Relaxed structures: W3Mo

Films of W3Mo with (0001) faces were cut to different thicknesses. Each has the bulk's composition, and bare surfaces. Indices refer to the conventional cell of the ordered crystal (R-3m). On the cubic axes of the simpler crystal in which Mo and W aren't told apart, (0001) is of the type {111}. The in-plane lattice was held at the bulk's, and all atoms relaxed.

W3Mo (R-3m), relaxed in PBE (VASP):
{"group": "R-3m", "cell": {"a": 8.985, "c": 2.76}, "sites": [["Mo", "3a", 0, 0, 0], ["W", "9e", 0, 0.5, 0]]}

The (0001) surface of W3Mo (R-3m), 3.7 Å film, relaxed in PBE (VASP):
16
Lattice="8.9848 0 0 -4.4924 7.7811 0 0 0 15.7598" pbc="T T F"
W 1.911 1.103 6.743
W 7.074 1.103 6.743
W 4.492 5.574 6.743
Mo 0 5.187 6.757
Mo 4.492 2.594 7.116
W 0 2.506 7.721
W -2.322 6.528 7.721
W 2.322 6.528 7.721
W 4.492 0.087 8.039
W 2.322 3.847 8.039
W 6.663 3.847 8.039
Mo 0 0 8.643
W 2.581 1.49 9.017
W 6.403 1.49 9.017
W 4.492 4.8 9.017
Mo 0 5.187 9.002

The (0001) surface of W3Mo (R-3m), 4.6 Å film, relaxed in PBE (VASP):
20
Lattice="8.9848 0 0 -4.4924 7.7811 0 0 0 16.6797" pbc="T T F"
Mo 0 5.187 6.722
W 2.285 1.319 6.774
W 6.7 1.319 6.774
W 4.492 5.143 6.774
W 0 2.591 7.464
Mo 4.492 2.594 7.526
W -2.248 6.485 7.464
W 2.248 6.485 7.464
Mo 0 0 8.34
W 4.492 0 8.34
W -2.246 3.891 8.34
W 2.246 3.891 8.34
W 2.244 1.296 9.216
W 6.741 1.296 9.216
Mo 0 5.187 9.154
W 4.492 5.19 9.216
W 0 2.638 9.906
W -2.208 6.462 9.906
W 2.208 6.462 9.906
Mo 4.492 2.594 9.958

The (0001) surface of W3Mo (R-3m), 5.5 Å film, relaxed in PBE (VASP):
24
Lattice="8.9848 0 0 -4.4924 7.7811 0 0 0 17.5996" pbc="T T F"
W 2.272 1.312 6.838
W 6.713 1.312 6.838
Mo 0 5.187 6.811
W 4.492 5.158 6.838
W 0 2.582 7.528
Mo 4.492 2.594 7.535
W -2.256 6.49 7.528
W 2.256 6.49 7.528
Mo 0 0 8.223
W -2.243 3.893 8.201
W 2.243 3.893 8.201
W 0 7.777 8.201
W 2.243 1.295 9.398
W 6.742 1.295 9.398
Mo 0 5.187 9.377
W 4.492 5.191 9.398
W 0 2.605 10.072
Mo 4.492 2.594 10.065
W -2.236 6.479 10.072
W 2.236 6.479 10.072
Mo 0 0 10.789
W 4.492 0.029 10.762
W 2.272 3.876 10.762
W 6.713 3.876 10.762
